Crystal record: V5CrSi2 (P-4m2)

V5CrSi2 was derived from V3Si (Pm-3n) by replacing 16.7% of the V by Cr in an ordered pattern.

r2SCAN: meta-GGA DFT (VASP), gave the structure
PBEsol: plane-wave DFT (VASP), relaxed for itself
SevenNet-0: machine-learned potential, relaxed for itself
LDA: plane-wave DFT (GPAW), at the r2SCAN geometry

Computing times, on virtual CPUs of a shared Intel Xeon server
Method | k-points | One run
r2SCAN (VASP) | 8×8×8 | not given
r2SCAN (GPAW) | 8×8×8 | 2.9 min on 8 CPUs
PBEsol (VASP) | 8×8×8 | not given
LDA (GPAW) | 8×8×8 | 3.6 min on 2 CPUs
SevenNet-0 | n/a | under 1 s on 1 CPU
One run is the wall time to compute the 8-atom cell from scratch, at fixed geometry with those k-points, plus any analysis of its bands, orbitals and charges, which differs between methods.

The properties listed below are for a state with no moment on Cr. The density of states is a broadened average over interpolated bands, and can be 20% or more from the value at the Fermi level itself.

Tetragonal, P-4m2 (No. 115), with a = 4.634 Å, c = 4.664 Å
Si 2g (0, 1/2, 0.250)
Cr 1a (0, 0, 0)
V 1d (0, 0, 1/2), 4k (1/2, 0.249, 0.249)

Formation energy (eV/atom): r2SCAN gives −0.466, PBEsol gives −0.519, SevenNet-0 gives −0.484
Volume per atom (Å³): r2SCAN gives 12.52, PBEsol gives 12.29, SevenNet-0 gives 12.76
Bulk modulus (GPa): SevenNet-0 gives 199
Density of states within 0.4 eV of E_F (states/eV per atom): r2SCAN gives 1.06, PBEsol gives 1.12, LDA gives 1.17

It has no band gap in r2SCAN, and the states at the Fermi level are mainly V d.

At 0 K, SevenNet-0 finds no imaginary vibration in a supercell of 64 atoms. Its r2SCAN energy of mixing from V3Si and Cr3Si in the Pm-3n structure is −22 meV/atom.